Magnetic moments of Nd4Fe10ZnGe3 (R-3m)

The starting structure is that of Ce2Cu5Zn2 (R-3m), with Ce replaced by Nd, Cu replaced by Fe, and the Zn on one of its sites replaced by Ge.

Method
VASP relaxed the atoms and the lattice in PBE, with PBE PAW potentials (Fe_pv, Zn, Ge_d, Nd_3), a 520 eV cutoff, Gaussian smearing of 0.1 eV and 6×6×6 k-points along the computed cell's own vectors. The spins are collinear and spin–orbit coupling is left out, so no moment has an orbital part. An atom's moment is the part within a sphere round it, so the atoms' moments needn't add up to the cell's. In a test, such moments on V to Ni lay typically 0.2 to 0.4 μB from measured ordered moments. In a test, a search of spin orders like the one below ended with antiparallel spins for three in four known antiferromagnets, and with parallel ones for seven in eight ferromagnets.

Computing times, on virtual CPUs of a shared server
Method | k-points | Work | Runs | Total CPU time
PBE (VASP) | 6×6×6 | 1 cell of 18 atoms, relaxed | 5 | 6 h
A total includes any relaxation, mostly from another method's geometry, and further runs for band edges, spin states, other properties or references, whose cells and meshes can differ.

The 4f electrons of Nd are frozen in the core, as in Nd³⁺, so no computed moment includes theirs. By Hund's rules the free ion has 3.27 μB, from spin and orbit together, and a crystal's field can lower that. The PBE formation energy is against the pure elements, each relaxed by the same method, and has no fitted corrections. In a test on known compounds, such values lay typically 0.05 eV per atom from measured enthalpies, and over 0.18 in one case of ten. It doesn't show whether the crystal is stable against other compounds.

Structure
The crystal is trigonal, R-3m (No. 166, hexagonal axes), with a = 5.331 Å, c = 36.542 Å. These and the sites are of the conventional cell, and the computed one has 18 atoms.

Element | Site | Position | Spin moment in PBE, without the 4f electrons of Nd (μB)
Fe | 18h | 0.0030, 0.5015, 0.1066 | 2.20
Fe | 6c | 0, 0, 0.2756 | 2.00
Fe | 6c | 0, 0, 0.3903 | 2.16
Zn | 3b | 0, 0, 1/2 | −0.09
Ge | 9e | 0, 1/2, 0 | −0.04
Nd | 6c | 0, 0, 0.0533 | −0.20
Nd | 6c | 0, 0, 0.1488 | −0.38

Results
Property | Method and value
Net spin moment of the 18-atom cell, without the 4f electrons of Nd | PBE gives 18.91 μB
Formation energy | PBE gives −0.070 eV/atom
Volume | PBE gives 16.65 Å³ per atom

In PBE the state given has antiparallel spins that don't cancel, and no gap or one of under 0.1 eV. Its spins started with sizes of 3 μB on Fe. The crystal was first relaxed from a start with parallel spins, and two other patterns of signs were then tried at that geometry. The first state is the one given. The nearest other had antiparallel spins that cancel, and lay 16 meV per atom of Fe above it. An order that wasn't tried may lie lower. The relaxation kept the symmetry of the atoms and their starting spins. Any distortions of under 0.02 Å were then averaged out.